Relaxed structures: TiSi2O6

Biaxial strain was applied to TiSi2O6 in the (001) plane. Positive strain is tensile. Indices refer to the conventional cell of the ordered crystal (C2). The atoms and the rest of the lattice relaxed, so that the only stress is the imposed one.

TiSi2O6 (C2), -1% biaxial strain in the (001) plane, relaxed in PBE (Quantum ESPRESSO):
{"group": "C2", "cell": {"a": 9.364, "b": 4.992, "c": 5.769, "beta": 91.07}, "sites": [["O", "4c", 0.0974, 0.6724, 0.7053], ["O", "4c", 0.1251, 0.2611, 0.3401], ["O", "4c", 0.2214, 0.0688, 0.9396], ["Si", "4c", 0.243, 0.7657, 0.8412], ["Ti", "2b", 0, 0.4637, 0.5]]}

TiSi2O6 (C2), -2% biaxial strain in the (001) plane, relaxed in PBE (Quantum ESPRESSO):
{"group": "C2", "cell": {"a": 9.269, "b": 4.942, "c": 5.778, "beta": 90.92}, "sites": [["O", "4c", 0.0924, 0.6713, 0.7115], ["O", "4c", 0.1288, 0.256, 0.3451], ["O", "4c", 0.2211, 0.0753, 0.9362], ["Si", "4c", 0.2408, 0.7671, 0.8414], ["Ti", "2b", 0, 0.4605, 0.5]]}

TiSi2O6 (C2), -3% biaxial strain in the (001) plane, relaxed in PBE (Quantum ESPRESSO):
{"group": "C2", "cell": {"a": 9.175, "b": 4.891, "c": 5.786, "beta": 90.77}, "sites": [["O", "4c", 0.0876, 0.6704, 0.7171], ["O", "4c", 0.1323, 0.251, 0.3495], ["O", "4c", 0.2208, 0.0814, 0.9331], ["Si", "4c", 0.2387, 0.7683, 0.8415], ["Ti", "2b", 0, 0.4576, 0.5]]}

TiSi2O6 (C2), -3% biaxial strain in the (001) plane, other dimensions held, relaxed in PBE (Quantum ESPRESSO):
{"group": "C2", "cell": {"a": 9.174, "b": 4.891, "c": 5.757, "beta": 91.14}, "sites": [["O", "4c", 0.0871, 0.6699, 0.7177], ["O", "4c", 0.1327, 0.2497, 0.3497], ["O", "4c", 0.2207, 0.0836, 0.9307], ["Si", "4c", 0.2387, 0.7694, 0.8416], ["Ti", "2b", 0, 0.455, 0.5]]}
